Relaxed structures: AlP

In AlP, every P atom was replaced by N, As or Sb. Each began in the structure of AlP, and the atoms and the lattice relaxed within its symmetry.

AlP (F-43m), relaxed in LDA (VASP):
{"group": "F-43m", "cell": {"a": 5.443}, "sites": [["Al", "4a", 0, 0, 0], ["P", "4c", 0.25, 0.25, 0.25]]}

AlN (F-43m), relaxed in LDA (VASP):
{"group": "F-43m", "cell": {"a": 4.351}, "sites": [["Al", "4a", 0, 0, 0], ["N", "4d", 0.25, 0.25, 0.75]]}

AlAs (F-43m), held on the lattice of AlP, relaxed in LDA (VASP):
{"group": "F-43m", "cell": {"a": 5.443}, "sites": [["Al", "4a", 0, 0, 0], ["As", "4c", 0.25, 0.25, 0.25]]}
